Monoclinic LuPdAu3 from first principles

This crystal was built from LuAg4 (I4/m) by replacing Ag by Pd, then replacing 75% of the Pd by Au in an ordered pattern.

How was it computed?
r2SCAN: meta-GGA DFT (our DFT code), gave the structure
PBEsol: plane-wave DFT (our DFT code), relaxed for itself
PET-OMat-S: machine-learned potential, relaxed for itself
HISS: hybrid DFT (our DFT code), at the r2SCAN geometry

Computing times, on virtual CPUs of a shared AMD EPYC server
Method | k-points | One run
r2SCAN (our DFT code) | 11×11×11 | 3.6 min on 2 CPUs
r2SCAN (VASP) | 11×11×11 | not given
PBEsol (our DFT code) | 11×11×11 | 3.1 min on 1 CPU
HISS (our DFT code) | 9×9×9 | 2.7 min on 8 CPUs
HSE06 (our DFT code) | 9×9×9 | 2.5 min on 8 CPUs
PET-OMat-S | n/a | under 1 s on 1 CPU
One run is the wall time to compute the 5-atom cell from scratch, at fixed geometry with those k-points, plus any analysis of its bands, orbitals and charges, which differs between methods.

HISS tends to make a metal's bands too wide and its moments too large, so a GGA is often nearer to measurement. HISS is a doubly range-separated hybrid on PBE, with exact exchange only at middle range. The density of states is a broadened average over interpolated bands, and can be 20% or more from the value at the Fermi level itself.

What does the calculation predict?
Formation energy (eV/atom): r2SCAN gives −0.676, PBEsol gives −0.640, PET-OMat-S gives −0.675
Volume per atom (Å³): r2SCAN gives 18.04, PBEsol gives 17.55, PET-OMat-S gives 18.36
Bulk modulus (GPa): PET-OMat-S gives 122
Density of states within 0.4 eV of E_F (states/eV per atom): r2SCAN gives 0.35, PBEsol gives 0.37, HISS gives 0.30

It has no band gap in r2SCAN. It has none in HISS or HSE06 either.

What is known of its stability?
At 0 K, PBEsol finds no imaginary vibration at the zone centre. Its r2SCAN energy of mixing from LuPd4 and LuAu4 in the I4/m structure is −34 meV/atom.

Where are the atoms?
data_LuPdAu3
_symmetry_space_group_name_H-M 'Cm'
_symmetry_Int_Tables_number 8
_cell_length_a 9.322
_cell_length_b 4.107
_cell_length_c 6.6
_cell_angle_alpha 90
_cell_angle_beta 134.42
_cell_angle_gamma 90
loop_
_atom_site_label
_atom_site_fract_x
_atom_site_fract_y
_atom_site_fract_z
Au1 0.1955 0 0.5976
Au2 0.8004 0 0.3984
Au3 0.6026 0 0.7999
Pd1 0.4003 0 0.2001
Lu1 0.0011 0 0.004